Relaxed structures: Si3Ge3N8

In Si3Ge3N8, one Ge atom in 6 (site 1 of 3) was replaced by Al, Sb or Bi. All runs used one cell of 28 atoms, in which the atoms and the lattice relaxed.

Si3Ge3N8 (Pm), relaxed in PBEsol (VASP):
{"group": "Pm", "cell": {"a": 7.813, "b": 2.994, "c": 7.844, "beta": 119.72}, "sites": [["Ge", "1a", 0.4089, 0, 0.1766], ["Ge", "1b", 0.1666, 0.5, 0.7618], ["Ge", "1b", 0.5976, 0.5, 0.8291], ["N", "1a", 0.0166, 0, 0.6976], ["N", "1a", 0.2933, 0, 0.3334], ["N", "1a", 0.677, 0, 0.3387], ["N", "1a", 0.6833, 0, 0.9836], ["N", "1b", 0.3302, 0.5, 0.658], ["N", "1b", 0.3349, 0.5, 0.027], ["N", "1b", 0.6957, 0.5, 0.6567], ["N", "1b", 0.9715, 0.5, 0.3047], ["Si", "1a", 0.7631, 0, 0.5887], ["Si", "1a", 0.8323, 0, 0.239], ["Si", "1b", 0.2289, 0.5, 0.405]]}

Al substituting for Ge (site 1 of 3) in Si3Ge3N8 (Pm), 1 in 6, spin-polarized, relaxed in PBEsol (VASP):
28
Lattice="0 0 -5.9801 3.9061 -6.8031 0 -7.847 -0.0202 2.9901" pbc="T T T"
Si 1.379 -5.663 -5.23
Ge 0.207 -2.785 -5.245
N 1.423 -6.613 -3.738
N -2.428 -4.766 -3.738
N -3.87 -2.269 -3.738
N 1.083 -2.284 -3.738
Si -2.291 -1.564 -3.738
Si 1.379 -5.663 -2.245
Si -1.637 -5.239 -2.239
N -5.046 -4.661 -2.244
N -0.013 -4.617 -2.25
Ge 0.207 -2.785 -2.231
N -1.482 -2.002 -2.242
N -5.39 -0.128 -2.239
N 1.419 -6.609 -0.748
N -2.43 -4.724 -0.748
Ge -4.166 -4.08 -0.748
N 1.074 -2.279 -0.748
N -3.886 -2.248 -0.748
Si -2.281 -1.553 -0.748
Ge -5.359 -1.118 -0.748
Si -1.637 -5.239 0.744
N -5.046 -4.661 0.749
N -1.482 -2.002 0.747
N -5.39 -0.128 0.744
N -0.013 -4.617 0.755
Ge -4.15 -4.079 2.243
Al -5.346 -1.151 2.243

Sb substituting for Ge (site 1 of 3) in Si3Ge3N8 (Pm), 1 in 6, spin-polarized, relaxed in PBEsol (VASP):
28
Lattice="0 0 -6.0633 3.9359 -6.9081 0 -7.7924 0.0454 3.0316" pbc="T T T"
Si 1.439 -5.76 -5.304
Ge 0.269 -2.904 -5.324
N 1.476 -6.737 -3.79
N -2.341 -4.786 -3.79
N 1.17 -2.513 -3.79
N -3.66 -2.381 -3.79
Si -2.128 -1.589 -3.79
Sb -5.142 -0.958 -3.79
Si 1.439 -5.76 -2.275
N -4.949 -4.683 -2.261
N 0.023 -4.742 -2.264
Ge 0.269 -2.904 -2.255
N -1.345 -1.969 -2.255
Si -1.645 -5.201 -2.229
N -5.798 -0.001 -2.117
N 1.491 -6.695 -0.758
N -2.364 -4.537 -0.758
Ge -4.145 -3.978 -0.758
N 1.208 -2.464 -0.758
N -3.859 -2.133 -0.758
Si -2.201 -1.539 -0.758
Ge -5.401 -1.1 -0.758
N -5.798 -0.001 0.601
Si -1.645 -5.201 0.714
N -4.949 -4.683 0.745
N 0.023 -4.742 0.749
N -1.345 -1.969 0.739
Ge -4.082 -4.147 2.274

Bi substituting for Ge (site 1 of 3) in Si3Ge3N8 (Pm), 1 in 6, spin-polarized, relaxed in PBEsol (VASP):
28
Lattice="0 0 -6.0792 3.944 -6.9545 0 -7.8096 0.0451 3.0396" pbc="T T T"
Si 1.436 -5.796 -5.317
Ge 0.259 -2.939 -5.334
N 1.439 -6.794 -3.8
N -2.349 -4.842 -3.8
N -3.592 -2.463 -3.8
N 1.171 -2.527 -3.8
Si -2.111 -1.602 -3.8
Bi -5.144 -0.977 -3.8
Si 1.436 -5.796 -2.282
N 0.017 -4.779 -2.287
N -4.958 -4.727 -2.259
Ge 0.259 -2.939 -2.265
N -1.329 -1.954 -2.257
Si -1.655 -5.218 -2.226
N -1.878 -6.911 -2.075
N 1.491 -6.732 -0.76
N -2.365 -4.517 -0.76
Ge -4.16 -3.987 -0.76
N 1.194 -2.586 -0.76
N -3.873 -2.129 -0.76
Si -2.201 -1.537 -0.76
Ge -5.424 -1.099 -0.76
N -1.878 -6.911 0.555
Si -1.655 -5.218 0.706
N -4.958 -4.727 0.739
N -1.329 -1.954 0.737
N 0.017 -4.779 0.768
Ge -4.09 -4.202 2.28
